Relaxed structures: AgGa4Al3

One point defect at a time was put into AgGa4Al3: Al vacancy (12-fold site); Al vacancy (10-fold site); Ga vacancy (12-fold site). The perfect cell has 32 atoms. Its lattice was held, and the atoms relaxed.

AgGa4Al3 (P-1), relaxed in PBEsol:
{"group": "P-1", "cell": {"a": 2.81, "b": 4.844, "c": 10.235, "alpha": 92.24, "beta": 97.89, "gamma": 90.0}, "sites": [["Ag", "1a", 0, 0, 0], ["Al", "1e", 0.5, 0.5, 0], ["Al", "2i", 0.3868, 0.8605, 0.7689], ["Ga", "2i", 0.1194, 0.6385, 0.2472], ["Ga", "2i", 0.2532, 0.7524, 0.5094]]}

AgGa4Al3 (P-1), relaxed in r2SCAN:
{"group": "P-1", "cell": {"a": 2.821, "b": 4.854, "c": 10.314, "alpha": 93.92, "beta": 97.86, "gamma": 90.0}, "sites": [["Ag", "1a", 0, 0, 0], ["Al", "1e", 0.5, 0.5, 0], ["Al", "2i", 0.384, 0.8071, 0.7693], ["Ga", "2i", 0.12, 0.6923, 0.2402], ["Ga", "2i", 0.2532, 0.7528, 0.5069]]}

A neutral Al vacancy (12-fold site) in AgGa4Al3 (P-1), 32-atom cell, relaxed in PBEsol:
{"group": "P-1", "cell": {"a": 7.42, "b": 7.42, "c": 10.235, "alpha": 85.5, "beta": 82.56, "gamma": 81.52}, "sites": [["Ag", "2i", 0.1246, 0.124, 0.0026], ["Ag", "2i", 0.375, 0.3742, 0.0025], ["Al", "1c", 0, 0.5, 0], ["Al", "2i", 0.1105, 0.952, 0.7639], ["Al", "2i", 0.1466, 0.2988, 0.2264], ["Al", "2i", 0.257, 0.7596, 0.9946], ["Al", "2i", 0.3598, 0.1924, 0.7813], ["Al", "2i", 0.3948, 0.5553, 0.225], ["Ga", "2i", 0.0138, 0.6755, 0.245], ["Ga", "2i", 0.0635, 0.3139, 0.484], ["Ga", "2i", 0.1889, 0.9406, 0.4977], ["Ga", "2i", 0.233, 0.5743, 0.7526], ["Ga", "2i", 0.269, 0.9272, 0.2332], ["Ga", "2i", 0.3161, 0.5644, 0.4849], ["Ga", "2i", 0.4321, 0.1875, 0.5151], ["Ga", "2i", 0.4841, 0.8272, 0.7532]]}

A neutral Al vacancy (12-fold site) in AgGa4Al3 (P-1), 32-atom cell, relaxed in r2SCAN:
{"group": "P-1", "cell": {"a": 7.443, "b": 7.443, "c": 10.314, "alpha": 86.61, "beta": 81.47, "gamma": 81.41}, "sites": [["Ag", "2i", 0.1271, 0.1227, 0.0007], ["Ag", "2i", 0.3774, 0.3716, 0.001], ["Al", "1c", 0, 0.5, 0], ["Al", "2i", 0.1259, 0.9368, 0.7686], ["Al", "2i", 0.1327, 0.3122, 0.2236], ["Al", "2i", 0.254, 0.7565, 0.9974], ["Al", "2i", 0.3739, 0.1803, 0.7764], ["Al", "2i", 0.3797, 0.5708, 0.2246], ["Ga", "2i", 0.0007, 0.6885, 0.2411], ["Ga", "2i", 0.0644, 0.3135, 0.4824], ["Ga", "2i", 0.1882, 0.941, 0.5035], ["Ga", "2i", 0.2467, 0.56, 0.7583], ["Ga", "2i", 0.2531, 0.9406, 0.2357], ["Ga", "2i", 0.3166, 0.5645, 0.4853], ["Ga", "2i", 0.4328, 0.1888, 0.5111], ["Ga", "2i", 0.4979, 0.8117, 0.7597]]}

A neutral Al vacancy (10-fold site) in AgGa4Al3 (P-1), 32-atom cell, relaxed in PBEsol (doubtful: the cells may differ in a second way, such as a distortion that only some of them made, so their differences needn't come from the stated change):
31
Lattice="-0.2253 -5.6202 4.8392 0.2253 -5.6202 -4.8392 10.1379 1.4051 0.0706" pbc="T T T"
Ag 10.338 -4.289 -4.688
Ga 5.176 -4.032 -3.85
Ga 7.826 -4.372 -2.815
Al 0.134 -7.087 -2.275
Al 10.218 -2.919 -2.23
Ga 2.553 -8.481 -1.668
Ga 2.937 -5.648 -1.692
Ga 2.486 -2.844 -1.685
Ga 5.241 -8.183 -1.495
Ga 5.172 -2.551 -1.514
Ga 5.716 -5.407 -1.389
Al 7.739 -0.158 -0.468
Al 7.661 -8.587 -0.417
Al 7.684 -2.956 -0.449
Ag 10.134 -1.477 0.119
Ag 9.913 -7.077 0.17
Ag 10.027 -4.272 0.177
Al 2.229 -7.07 0.709
Al 2.361 -4.288 0.73
Al 2.232 -9.86 0.752
Al 2.293 -1.459 0.777
Ga 4.976 -6.8 0.892
Ga 5.098 -4.017 0.892
Ga 4.986 -1.207 0.933
Ga 7.534 -7.153 1.884
Ga 7.577 -4.352 1.898
Ga 7.553 -1.444 2.085
Al 9.951 -5.686 2.56
Al 9.968 -2.84 2.604
Ga 2.299 -5.663 3.178
Ga 5.01 -5.356 3.366

A neutral Ga vacancy (12-fold site) in AgGa4Al3 (P-1), 32-atom cell, relaxed in PBEsol (doubtful: the cells may differ in a second way, such as a distortion that only some of them made, so their differences needn't come from the stated change):
31
Lattice="-0.2253 -5.6202 4.8392 0.2253 -5.6202 -4.8392 10.1379 1.4051 0.0706" pbc="T T T"
Ag 0.378 -5.632 -4.471
Ga 4.845 -4.277 -3.205
Ga 7.609 -4.196 -2.909
Ga 2.611 -2.811 -2.644
Al 0.284 -4.258 -2.129
Al 10.196 -5.61 -2.05
Ga 4.867 -5.643 -0.86
Ga 5.005 -8.45 -0.786
Ga 5.122 -2.81 -0.789
Al 7.774 -8.441 -0.475
Al 7.592 -5.618 -0.485
Al 7.854 -2.811 -0.496
Al 7.865 0.016 -0.454
Al 2.448 -6.992 -0.308
Al 2.54 -4.211 -0.294
Al 2.496 -9.843 -0.191
Al 2.564 -1.358 -0.202
Ag 0.022 -5.619 0.279
Ag 0.025 -2.804 0.33
Ag 10.111 -7.039 0.365
Ga 5.074 -7.05 1.576
Ga 4.947 -4.23 1.58
Ga 4.657 -1.387 1.634
Ga 7.666 -4.227 1.947
Ga 7.421 -1.422 1.924
Ga 7.764 -7.039 1.962
Ga 2.465 -5.585 2.188
Ga 2.31 -2.736 2.187
Al -0.027 -7.011 2.736
Al -0.095 -4.221 2.733
Ga 4.936 -5.622 4.053

A neutral Ga vacancy (12-fold site) in AgGa4Al3 (P-1), 32-atom cell, relaxed in r2SCAN (doubtful: the cells may differ in a second way, such as a distortion that only some of them made, so their differences needn't come from the stated change):
31
Lattice="-0.2981 -5.6428 4.845 0.2981 -5.6428 -4.845 10.2167 1.4107 -0.0783" pbc="T T T"
Ag 0.458 -5.646 -4.447
Ga 4.945 -4.259 -3.252
Ga 7.888 -4.236 -3.086
Ga 2.605 -2.87 -2.681
Al 0.198 -7.039 -2.075
Al 0.266 -4.26 -2.078
Ga 4.946 -5.647 -0.917
Ga 5.05 -8.477 -0.836
Ga 5.109 -2.797 -0.846
Al 7.834 -8.475 -0.655
Al 7.718 -5.645 -0.676
Al 7.863 -2.829 -0.67
Al 7.848 0.008 -0.64
Al 2.538 -7.023 -0.313
Al 2.586 -4.249 -0.315
Al 2.529 -9.894 -0.242
Al 2.567 -1.382 -0.248
Ag 10.186 -7.062 0.242
Ag -0.015 -5.639 0.315
Ag -0.006 -2.812 0.345
Ga 5.077 -7.07 1.527
Ga 4.978 -4.243 1.533
Ga 4.693 -1.386 1.582
Ga 7.778 -7.08 1.79
Ga 7.709 -4.236 1.79
Ga 7.593 -1.415 1.768
Ga 2.373 -5.627 2.146
Ga 2.306 -2.744 2.165
Al -0.118 -7.041 2.787
Al -0.127 -4.235 2.776
Ga 4.79 -5.632 3.989
